Computed properties of Hf3Nb3Si2 (R-3)

This crystal was modelled from Nb3Si (Pm-3n) by making a 2 + 2 superlattice of Nb and Hf (111) planes.

Structure relaxed by r2SCAN in the program VASP. Relaxed separately: PBEsol (GPAW) and the machine-learned potential MACE-MPA-0.

Computing times, on virtual CPUs of a shared Intel Xeon server
Method | k-points | One run
r2SCAN (VASP) | 5×5×5 | not given
r2SCAN (GPAW) | 5×5×5 | 10 min on 8 CPUs
PBEsol (GPAW) | 5×5×5 | 3.7 min on 6 CPUs
MVS (VASP) | 5×5×5 | not given
MACE-MPA-0 | n/a | under 1 s on 1 CPU
PBEsol+DMFT (w2dynamics) | 6×6×6 | not given
One run is the wall time to compute the 16-atom cell from scratch, at fixed geometry with those k-points, plus any analysis of its bands, orbitals and charges, which differs between methods. DMFT's k-points and times are for primitive cells, which can have fewer atoms, and one run covers its bands and all the iterations of its loop.

The density of states is a broadened average over interpolated bands, and can be 20% or more from the value at the Fermi level itself.

Trigonal, R-3 (No. 148, hexagonal axes), with a = 7.412 Å, c = 18.078 Å
Si 3a (0, 0, 0), 3b (0, 0, 1/2), 6c (0, 0, 0.2497)
Hf 18f (0.2492, 0.2554, 0.1208)
Nb 18f (0.0806, 0.4270, 0.0406)

At 0 K, MACE-MPA-0 finds no imaginary vibration at the zone centre.

Formation energy (eV/atom): r2SCAN gives −0.326, PBEsol gives −0.344, MACE-MPA-0 gives −0.370
Volume per atom (Å³): r2SCAN gives 17.92, PBEsol gives 17.58, MACE-MPA-0 gives 17.65
Bulk modulus (GPa): MACE-MPA-0 gives 163
Density of states within 0.4 eV of E_F (states/eV per atom): r2SCAN gives 0.93, PBEsol gives 1.01

It has no band gap in r2SCAN, and the states at the Fermi level are mainly Nb d and Hf d. Dynamical mean-field theory (PBEsol+DMFT in w2dynamics; U = 3 eV and J = 0.48 eV on Nb d) describes the paramagnet at 600 K. Such results depend on U and J. The paramagnet is a Fermi liquid. It has a mass enhancement of 1.1 and no large unscreened d moment.